Computed properties of HfZrCu2Sn4 (P4mm)

The starting structure is a calculated one from the Open Quantum Materials Database.

The geometry is from r2SCAN (VASP, 500 eV cutoff) under symmetry constraints. Values from PBEsol (GPAW) and the machine-learned potential PET-OMat-S follow a separate relaxation.

Computing times, on virtual CPUs of a shared Intel Xeon server
Method | k-points | One run
r2SCAN (VASP) | 10×10×5 | not given
r2SCAN (GPAW) | 10×10×5 | 2.5 min on 8 CPUs
PBEsol (GPAW) | 10×10×5 | 2.3 min on 4 CPUs
MVS (VASP) | 10×10×5 | not given
TPSS (VASP) | 10×10×5 | not given
PET-OMat-S | n/a | under 1 s on 1 CPU
One run is the wall time to compute the 8-atom cell from scratch, at fixed geometry with those k-points, plus any analysis of its bands, orbitals and charges, which differs between methods.

The density of states is a broadened average over interpolated bands, and can be 20% or more from the value at the Fermi level itself. The k-mesh alone can make changes of about 3% in the density of states, so its trend here is hardly resolved.

The crystal is tetragonal (P4mm). Its primitive cell in POSCAR format:
HfZrCu2Sn4
1.0
4.1557 0 0
0 4.1557 0
0 0 9.2154
Cu Zr Sn Hf
2 1 4 1
Direct
0.5 0 0.244
0 0.5 0.244
0.5 0.5 0.4973
0 0 0.4172
0.5 0.5 0.0724
0.5 0 0.7495
0 0.5 0.7495
0 0 0.0005

At 0 K, PET-OMat-S finds no imaginary vibration in a supercell of 32 atoms.

Property | Method and value
Formation energy (eV/atom) | r2SCAN gives −0.265, PBEsol gives −0.347, PET-OMat-S gives −0.267
Volume per atom (Å³) | r2SCAN gives 19.89, PBEsol gives 19.37, PET-OMat-S gives 20.21
Bulk modulus (GPa) | PET-OMat-S gives 92
Density of states within 0.4 eV of E_F (states/eV per atom) | r2SCAN gives 0.41, PBEsol gives 0.43

It has no band gap in r2SCAN, and the states at the Fermi level are mainly Zr d, Sn p and Hf d.